Cubic Ba4SeO3 from first principles

This crystal was derived from BaO (Fm-3m) by replacing 25% of the O by Se in an ordered pattern.

PBEsol: plane-wave DFT (Quantum ESPRESSO), gave the structure
HSE06@PBE: hybrid DFT (GPAW), at the PBEsol geometry
SCAN: meta-GGA DFT (GPAW), at the PBEsol geometry
PBE: plane-wave DFT (VASP), relaxed for itself

Computing times, on virtual CPUs of a shared server
Method | k-points | One run
PBEsol (Quantum ESPRESSO) | 5×5×5 | not given
PBE (VASP) | 5×5×5 | not given
SCAN (GPAW) | 5×5×5 | 3.7 min on 2 CPUs
HSE06@PBE (GPAW) | 3×3×3 | 1.7 min on 4 CPUs
One run is the wall time to compute the 8-atom cell from scratch, at fixed geometry with those k-points, plus any analysis of its bands, orbitals and charges, which differs between methods.

A machine-learned potential finds that this structure, once disturbed, distorts and gains at least 145 meV per atom.

Property | Method and value
Band gap (eV) | PBEsol gives 1.80, HSE06@PBE gives 2.97, SCAN gives 2.15, PBE gives 1.91
Formation energy (eV/atom) | PBEsol gives −2.162, PBE gives −2.159
Volume per atom (Å³) | PBEsol gives 25.42, PBE gives 26.38
Bulk modulus (GPa) | PBEsol gives 58, PBE gives 52
Harmonic-mean electron mass (m_e) | PBEsol gives 0.450, SCAN gives 0.441, PBE gives 0.480
Harmonic-mean hole mass (m_e) | PBE gives 1.20
Mean electronic permittivity | PBE gives 4.69
Shear modulus (GPa) | PBEsol gives 32, PBE gives 30
Debye temperature from elasticity (K) | PBEsol gives 273, PBE gives 264

In PBEsol the gap is direct in this ordered cell; the valence edge is mainly O p; the conduction edge is mainly Ba d.

At 0 K, PBEsol finds it unstable, with imaginary vibration at the zone centre (down to 118i cm⁻¹).

Cubic, Pm-3m (No. 221), with a = 5.881 Å
Se 1b (1/2, 1/2, 1/2)
O 3d (0, 0, 1/2)
Ba 1a (0, 0, 0), 3c (0, 1/2, 1/2)